Relaxed structures: ReO3

In ReO3, every Re atom was replaced by Mo, Tc or W. Each began in the structure of ReO3, and the atoms and the lattice relaxed within its symmetry.

ReO3 (Pm-3m), relaxed in PBE (our DFT code):
{"group": "Pm-3m", "cell": {"a": 3.775}, "sites": [["O", "3d", 0, 0, 0.5], ["Re", "1a", 0, 0, 0]]}

ReO3 (Pm-3m), relaxed in r2SCAN+SOC (our DFT code):
{"group": "Pm-3m", "cell": {"a": 3.747}, "sites": [["O", "3d", 0, 0, 0.5], ["Re", "1a", 0, 0, 0]]}

MoO3 (Pm-3m), unstable to distortion according to a learned potential, relaxed in r2SCAN+SOC (our DFT code):
{"group": "Pm-3m", "cell": {"a": 3.789}, "sites": [["Mo", "1a", 0, 0, 0], ["O", "3d", 0, 0, 0.5]]}

TcO3 (Pm-3m), unstable to distortion according to a learned potential, relaxed in PBE (our DFT code) (doubtful):
{"group": "Pm-3m", "cell": {"a": 3.76}, "sites": [["O", "3d", 0, 0, 0.5], ["Tc", "1a", 0, 0, 0]]}

TcO3 (Pm-3m), unstable to distortion according to a learned potential, relaxed in PBEsol (VASP):
{"group": "Pm-3m", "cell": {"a": 3.72}, "sites": [["O", "3d", 0, 0, 0.5], ["Tc", "1a", 0, 0, 0]]}

TcO3 (Pm-3m), unstable to distortion according to a learned potential, relaxed in r2SCAN+SOC (our DFT code):
{"group": "Pm-3m", "cell": {"a": 3.733}, "sites": [["O", "3d", 0, 0, 0.5], ["Tc", "1a", 0, 0, 0]]}

WO3 (Pm-3m), relaxed in r2SCAN+SOC (our DFT code):
{"group": "Pm-3m", "cell": {"a": 3.795}, "sites": [["O", "3d", 0, 0, 0.5], ["W", "1a", 0, 0, 0]]}

WO3 (Pm-3m), held on the lattice of ReO3, relaxed in PBE (our DFT code):
{"group": "Pm-3m", "cell": {"a": 3.775}, "sites": [["O", "3d", 0, 0, 0.5], ["W", "1a", 0, 0, 0]]}

WO3 (Pm-3m), held on the lattice of ReO3, relaxed in PBEsol (VASP):
{"group": "Pm-3m", "cell": {"a": 3.767}, "sites": [["O", "3d", 0, 0, 0.5], ["W", "1a", 0, 0, 0]]}

WO3 (Pm-3m), held on the lattice of ReO3, relaxed in r2SCAN+SOC (our DFT code):
{"group": "Pm-3m", "cell": {"a": 3.747}, "sites": [["O", "3d", 0, 0, 0.5], ["W", "1a", 0, 0, 0]]}
